Relaxed structures: TlBr

Biaxial strain was applied to a sheet of TlBr in its plane. Positive strain is tensile. Only the atoms relaxed in the strained cells.

A sheet of TlBr, +0.8% biaxial strain in its plane, relaxed in PBE (VASP):
4
Lattice="4.7814 0 0 0 4.7814 0 0 0 16.4453" pbc="T T F"
Tl 3.586 2.391 6.577
Br 1.195 0 6.74
Br 3.586 2.391 9.705
Tl 1.195 0 9.868

A sheet of TlBr, +1.6% biaxial strain in its plane, relaxed in PBE (VASP):
4
Lattice="4.8193 0 0 0 4.8193 0 0 0 16.4453" pbc="T T F"
Tl 3.614 2.41 6.591
Br 1.205 0 6.738
Br 3.614 2.41 9.707
Tl 1.205 0 9.854

A sheet of TlBr, +3.2% biaxial strain in its plane, relaxed in PBE (VASP):
4
Lattice="4.8952 0 0 0 4.8952 0 0 0 16.4453" pbc="T T F"
Tl 3.671 2.448 6.615
Br 1.224 0 6.738
Br 3.671 2.448 9.708
Tl 1.224 0 9.83
